Relaxed structures: Ba2Ca7

The amount of Hf in Ba2Ca7 was varied, by putting it in place of one Ca atom (next to 6 Ba and 6 Ca) in cells of 27 and 9 atoms. In each cell the atoms and the lattice relaxed.

Ba2Ca7 (P-31m), relaxed in PBEsol (GPAW):
{"group": "P-31m", "cell": {"a": 6.866, "c": 9.705}, "sites": [["Ba", "2c", "1/3", "2/3", 0], ["Ca", "1a", 0, 0, 0], ["Ca", "6k", 0, 0.328, 0.3404]]}

Ba2Ca7 (P-31m), relaxed in vdW-DF2 (VASP):
{"group": "P-31m", "cell": {"a": 6.982, "c": 9.833}, "sites": [["Ba", "2c", "1/3", "2/3", 0], ["Ca", "1a", 0, 0, 0], ["Ca", "6k", 0, 0.3268, 0.3424]]}

Ba2Ca7 (P-31m), relaxed in WC (SIESTA):
{"group": "P-31m", "cell": {"a": 6.75, "c": 9.57}, "sites": [["Ba", "2c", "1/3", "2/3", 0], ["Ca", "1a", 0, 0, 0], ["Ca", "6k", 0, 0.3285, 0.3394]]}

Hf substituting for Ca (next to 6 Ba and 6 Ca) in Ba2Ca7 (P-31m), 4.76% Hf, relaxed in r2SCAN (VASP):
{"group": "R-3m", "cell": {"a": 12.026, "c": 29.506}, "sites": [["Ba", "18f", 0, 0.3213, 0], ["Ca", "6c", 0, 0, 0.3334], ["Ca", "18h", 0.1059, 0.2117, 0.1094], ["Ca", "18h", 0.1084, 0.2167, 0.7819], ["Ca", "18h", 0.1097, 0.2194, 0.4473], ["Hf", "3a", 0, 0, 0]]}

Hf substituting for Ca (next to 6 Ba and 6 Ca) in Ba2Ca7 (P-31m), 4.76% Hf, relaxed in PBEsol (GPAW):
{"group": "R-3m", "cell": {"a": 11.725, "c": 28.782}, "sites": [["Ba", "18f", 0, 0.3221, 0], ["Ca", "6c", 0, 0, 0.3333], ["Ca", "18h", 0.1061, 0.2121, 0.1092], ["Ca", "18h", 0.1089, 0.2178, 0.7814], ["Ca", "18h", 0.1101, 0.2202, 0.4469], ["Hf", "3a", 0, 0, 0]]}

Hf substituting for Ca (next to 6 Ba and 6 Ca) in Ba2Ca7 (P-31m), 4.76% Hf, relaxed in vdW-DF2 (VASP):
{"group": "R-3m", "cell": {"a": 11.955, "c": 29.212}, "sites": [["Ba", "18f", 0, 0.3249, 0], ["Ca", "6c", 0, 0, 0.3333], ["Ca", "18h", 0.1061, 0.2122, 0.1104], ["Ca", "18h", 0.1085, 0.2169, 0.782], ["Ca", "18h", 0.1096, 0.2192, 0.4477], ["Hf", "3a", 0, 0, 0]]}

Hf substituting for Ca (next to 6 Ba and 6 Ca) in Ba2Ca7 (P-31m), 4.76% Hf, relaxed in WC (SIESTA):
{"group": "R-3m", "cell": {"a": 11.556, "c": 28.388}, "sites": [["Ba", "18f", 0, 0.3229, 0], ["Ca", "6c", 0, 0, 0.3332], ["Ca", "18h", 0.1061, 0.2122, 0.1089], ["Ca", "18h", 0.1093, 0.2187, 0.7809], ["Ca", "18h", 0.1101, 0.2202, 0.4465], ["Hf", "3a", 0, 0, 0]]}

Hf substituting for Ca (next to 6 Ba and 6 Ca) in Ba2Ca7 (P-31m), 14.3% Hf, relaxed in r2SCAN (VASP):
{"group": "P-31m", "cell": {"a": 6.757, "c": 9.597}, "sites": [["Ba", "2c", "1/3", "2/3", 0], ["Ca", "6k", 0, 0.3196, 0.3324], ["Hf", "1a", 0, 0, 0]]}

Hf substituting for Ca (next to 6 Ba and 6 Ca) in Ba2Ca7 (P-31m), 14.3% Hf, relaxed in PBEsol (GPAW):
{"group": "P-31m", "cell": {"a": 6.598, "c": 9.338}, "sites": [["Ba", "2c", "1/3", "2/3", 0], ["Ca", "6k", 0, 0.3197, 0.3309], ["Hf", "1a", 0, 0, 0]]}

Hf substituting for Ca (next to 6 Ba and 6 Ca) in Ba2Ca7 (P-31m), 14.3% Hf, relaxed in vdW-DF2 (VASP):
{"group": "P-31m", "cell": {"a": 6.758, "c": 9.524}, "sites": [["Ba", "2c", "1/3", "2/3", 0], ["Ca", "6k", 0, 0.3193, 0.3347], ["Hf", "1a", 0, 0, 0]]}

Hf substituting for Ca (next to 6 Ba and 6 Ca) in Ba2Ca7 (P-31m), 14.3% Hf, relaxed in WC (SIESTA):
{"group": "P-31m", "cell": {"a": 6.53, "c": 9.221}, "sites": [["Ba", "2c", "1/3", "2/3", 0], ["Ca", "6k", 0, 0.3196, 0.3299], ["Hf", "1a", 0, 0, 0]]}
